Relaxed structures: Hf5Ge3

In Hf5Ge3, one Hf atom in 20 (8-fold site) was replaced by Sc, Nb or W. All runs used one cell of 32 atoms, in which the atoms and the lattice relaxed.

Sc substituting for Hf (8-fold site) in Hf5Ge3 (P63/mcm), 1 in 20, relaxed in r2SCAN:
{"group": "P312", "cell": {"a": 7.955, "c": 11.07}, "sites": [["Ge", "6l", 0.0007, 0.3898, 0.8752], ["Ge", "6l", 0.3892, 0, 0.3752], ["Hf", "1d", "1/3", "2/3", 0.5], ["Hf", "1e", "2/3", "1/3", 0], ["Hf", "1f", "2/3", "1/3", 0.5], ["Hf", "2h", "1/3", "2/3", 0.2507], ["Hf", "2i", "2/3", "1/3", 0.2502], ["Hf", "6l", 0.2516, 0.0007, 0.1266], ["Hf", "6l", 0.2527, 0.0001, 0.6241], ["Sc", "1c", "1/3", "2/3", 0]]}

Sc substituting for Hf (8-fold site) in Hf5Ge3 (P63/mcm), 1 in 20, relaxed in PBEsol:
{"group": "P312", "cell": {"a": 7.904, "c": 10.977}, "sites": [["Ge", "6l", 0.0001, 0.3902, 0.3751], ["Ge", "6l", 0.0007, 0.3909, 0.8754], ["Hf", "1d", "1/3", "2/3", 0.5], ["Hf", "1e", "2/3", "1/3", 0], ["Hf", "1f", "2/3", "1/3", 0.5], ["Hf", "2h", "1/3", "2/3", 0.2501], ["Hf", "2i", "2/3", "1/3", 0.2501], ["Hf", "6l", 0.2506, 0.0007, 0.1264], ["Hf", "6l", 0.2517, 0.0001, 0.6243], ["Sc", "1c", "1/3", "2/3", 0]]}

Sc substituting for Hf (8-fold site) in Hf5Ge3 (P63/mcm), 1 in 20, relaxed in HSE06:
{"group": "P312", "cell": {"a": 7.964, "c": 11.093}, "sites": [["Ge", "6l", 0.0006, 0.3903, 0.8751], ["Ge", "6l", 0.3896, 0, 0.3753], ["Hf", "1d", "1/3", "2/3", 0.5], ["Hf", "1e", "2/3", "1/3", 0], ["Hf", "1f", "2/3", "1/3", 0.5], ["Hf", "2h", "1/3", "2/3", 0.2508], ["Hf", "2i", "2/3", "1/3", 0.2502], ["Hf", "6l", 0.252, 0.0007, 0.1265], ["Hf", "6l", 0.2529, 0.0001, 0.624], ["Sc", "1c", "1/3", "2/3", 0]]}

Nb substituting for Hf (8-fold site) in Hf5Ge3 (P63/mcm), 1 in 20, relaxed in r2SCAN:
{"group": "P312", "cell": {"a": 7.946, "c": 11.036}, "sites": [["Ge", "6l", 0.0008, 0.3898, 0.3742], ["Ge", "6l", 0.001, 0.39, 0.8767], ["Hf", "1d", "1/3", "2/3", 0.5], ["Hf", "1e", "2/3", "1/3", 0], ["Hf", "1f", "2/3", "1/3", 0.5], ["Hf", "2h", "1/3", "2/3", 0.2463], ["Hf", "2i", "2/3", "1/3", 0.2495], ["Hf", "6l", 0.0002, 0.2535, 0.1239], ["Hf", "6l", 0.2529, 0.0002, 0.6248], ["Nb", "1c", "1/3", "2/3", 0]]}

Nb substituting for Hf (8-fold site) in Hf5Ge3 (P63/mcm), 1 in 20, relaxed in PBEsol:
{"group": "P312", "cell": {"a": 7.894, "c": 10.949}, "sites": [["Ge", "6l", 0.0007, 0.3907, 0.3742], ["Ge", "6l", 0.0013, 0.3914, 0.877], ["Hf", "1d", "1/3", "2/3", 0.5], ["Hf", "1e", "2/3", "1/3", 0], ["Hf", "1f", "2/3", "1/3", 0.5], ["Hf", "2h", "1/3", "2/3", 0.2466], ["Hf", "2i", "2/3", "1/3", 0.2495], ["Hf", "6l", 0.0001, 0.2523, 0.124], ["Hf", "6l", 0.2519, 0.0001, 0.6249], ["Nb", "1c", "1/3", "2/3", 0]]}

Nb substituting for Hf (8-fold site) in Hf5Ge3 (P63/mcm), 1 in 20, relaxed in HSE06:
{"group": "P312", "cell": {"a": 7.953, "c": 11.057}, "sites": [["Ge", "6l", 0.001, 0.3904, 0.3741], ["Ge", "6l", 0.0013, 0.3908, 0.877], ["Hf", "1d", "1/3", "2/3", 0.5], ["Hf", "1e", "2/3", "1/3", 0], ["Hf", "1f", "2/3", "1/3", 0.5], ["Hf", "2h", "1/3", "2/3", 0.2459], ["Hf", "2i", "2/3", "1/3", 0.2495], ["Hf", "6l", 0.0001, 0.2535, 0.1239], ["Hf", "6l", 0.2532, 0.0003, 0.6248], ["Nb", "1c", "1/3", "2/3", 0]]}

W substituting for Hf (8-fold site) in Hf5Ge3 (P63/mcm), 1 in 20, relaxed in r2SCAN:
{"group": "P312", "cell": {"a": 7.931, "c": 11.006}, "sites": [["Ge", "6l", 0.001, 0.3899, 0.3739], ["Ge", "6l", 0.0024, 0.3916, 0.8788], ["Hf", "1d", "1/3", "2/3", 0.5], ["Hf", "1e", "2/3", "1/3", 0], ["Hf", "1f", "2/3", "1/3", 0.5], ["Hf", "2h", "1/3", "2/3", 0.2452], ["Hf", "2i", "2/3", "1/3", 0.249], ["Hf", "6l", 0.0001, 0.2533, 0.1233], ["Hf", "6l", 0.2528, 0.0001, 0.6255], ["W", "1c", "1/3", "2/3", 0]]}

W substituting for Hf (8-fold site) in Hf5Ge3 (P63/mcm), 1 in 20, relaxed in PBEsol:
{"group": "P312", "cell": {"a": 7.881, "c": 10.923}, "sites": [["Ge", "6l", 0.0009, 0.3908, 0.374], ["Ge", "6l", 0.0027, 0.3928, 0.8789], ["Hf", "1d", "1/3", "2/3", 0.5], ["Hf", "1e", "2/3", "1/3", 0], ["Hf", "1f", "2/3", "1/3", 0.5], ["Hf", "2h", "1/3", "2/3", 0.2456], ["Hf", "2i", "2/3", "1/3", 0.249], ["Hf", "6l", 0, 0.2519, 0.6256], ["Hf", "6l", 0.2522, 0.0001, 0.1235], ["W", "1c", "1/3", "2/3", 0]]}

W substituting for Hf (8-fold site) in Hf5Ge3 (P63/mcm), 1 in 20, relaxed in HSE06:
{"group": "P312", "cell": {"a": 7.94, "c": 11.027}, "sites": [["Ge", "6l", 0.0013, 0.3905, 0.3738], ["Ge", "6l", 0.0029, 0.3923, 0.8791], ["Hf", "1d", "1/3", "2/3", 0.5], ["Hf", "1e", "2/3", "1/3", 0], ["Hf", "1f", "2/3", "1/3", 0.5], ["Hf", "2h", "1/3", "2/3", 0.2448], ["Hf", "2i", "2/3", "1/3", 0.2489], ["Hf", "6l", 0.2531, 0.0003, 0.6255], ["Hf", "6l", 0.2532, 0.0002, 0.1234], ["W", "1c", "1/3", "2/3", 0]]}
